Trigonal InGaS2 from first principles

The starting structure is that of GaSe (P-6m2), with half of the Ga replaced by In and Se replaced by S in one ordered arrangement.

Method
PBE+D3(BJ): plane-wave DFT (GPAW), gave the structure
HSE06: hybrid DFT (VASP), at the PBE+D3(BJ) geometry
MACE-MPA-0+D3(BJ): machine-learned potential, relaxed for itself
r2SCAN: meta-GGA DFT (VASP), at the PBE+D3(BJ) geometry

Computing times, on virtual CPUs of a shared server
Method | k-points | One run
PBE+D3(BJ) (GPAW) | 8×8×2 | 1.9 min on 2 CPUs
r2SCAN (VASP) | 8×8×2 | not given
HSE06 (VASP) | 4×4×1 | not given
MACE-MPA-0+D3(BJ) | n/a | under 1 s on 1 CPU
One run is the wall time to compute the 8-atom cell from scratch, at fixed geometry with those k-points, plus any analysis of its bands, orbitals and charges, which differs between methods.

The formation energy's elemental references include the S8 molecule.

Structure
The crystal is trigonal (P3m1). Its primitive cell in fractional coordinates:
a, b, c = 3.729, 3.729, 15.75 Å; α, β, γ = 90°, 90°, 120°
S 0.6667 0.3333 0.8402
S 0.6667 0.3333 0.1531
S 0.3333 0.6667 0.6525
S 0.3333 0.6667 0.3395
Ga 0 0 0.0871
Ga 0.6667 0.3333 0.5865
In 0 0 0.9209
In 0.6667 0.3333 0.4202

Stability
At 0 K, MACE-MPA-0+D3(BJ) finds no imaginary vibration in a supercell of 32 atoms.

Properties
Property | Method and value
Band gap (eV) | PBE+D3(BJ) gives 0.94, HSE06 gives 1.87, r2SCAN gives 1.37
Formation energy (eV/atom) | PBE+D3(BJ) gives −0.645, MACE-MPA-0+D3(BJ) gives −0.643
Volume per atom (Å³) | PBE+D3(BJ) gives 23.71, MACE-MPA-0+D3(BJ) gives 24.21
Bulk modulus (GPa) | MACE-MPA-0+D3(BJ) gives 30
Harmonic-mean electron mass (m_e) | PBE+D3(BJ) gives 0.160
Harmonic-mean hole mass (m_e) | PBE+D3(BJ) gives 0.30

In PBE+D3(BJ) the gap is direct; the valence edge is mainly S p; the conduction edge is mainly Ga s and S s.